Relaxed structures: Cs2H2SSe

The S and Se atoms of Cs2H2SSe were arranged in different patterns on the sites that they share. All patterns used one cell of 12 atoms with 4 of these sites, and the atoms and the lattice relaxed.

Cs2H2SSe (P1), relaxed in PBEsol (VASP):
12
Lattice="-4.8861 5.378 0.0621 4.9001 5.3771 0.2037 3.3891 -0.3028 -7.0196" pbc="T T T"
Cs 1.448 2.439 -3.626
Cs 1.455 7.817 -3.493
Se -0.984 5.129 -3.397
Se 3.909 5.128 -3.326
H -1.989 4.913 -2.322
H 2.904 4.913 -2.251
H -1.548 2.889 -1.116
H -1.541 8.267 -0.983
S 2.413 2.766 -0.068
Cs 0.024 0.079 -0.034
Cs 0.031 5.457 0.098
S 2.42 8.143 0.065

Cs2H2SSe (P1), relaxed in r2SCAN (GPAW) (doubtful: this method may have relaxed the cell to another structure than the given one):
12
Lattice="-4.8942 5.5209 -0.0656 4.9109 5.5188 0.0925 3.3856 -0.151 -7.1416" pbc="T T T"
Cs 1.469 2.631 -3.733
Cs 1.478 8.151 -3.719
Se -0.963 5.394 -3.6
Se 3.939 5.393 -3.521
H -2.024 5.344 -2.581
H 2.878 5.343 -2.502
H -1.541 2.816 -1.125
H -1.532 8.336 -1.111
S 2.403 2.756 -0.102
S 2.411 8.276 -0.089
Cs 0.017 5.525 -0.024
Cs 4.92 5.524 0.055

Cs2H2SSe (P-1), P-1 order with 100% unlike pairs, relaxed in r2SCAN (GPAW) (doubtful: this method may have relaxed the cell to another structure than the given one):
{"group": "P-1", "cell": {"a": 7.381, "b": 7.393, "c": 7.898, "alpha": 104.99, "beta": 106.79, "gamma": 97.12}, "sites": [["Cs", "2i", 0.1159, 0.3665, 0.2526], ["Cs", "2i", 0.3895, 0.1492, 0.7688], ["H", "2i", 0.0717, 0.8136, 0.4067], ["H", "2i", 0.4279, 0.7016, 0.6129], ["S", "2i", 0.3781, 0.6344, 0.7399], ["Se", "2i", 0.1243, 0.8723, 0.2597]]}
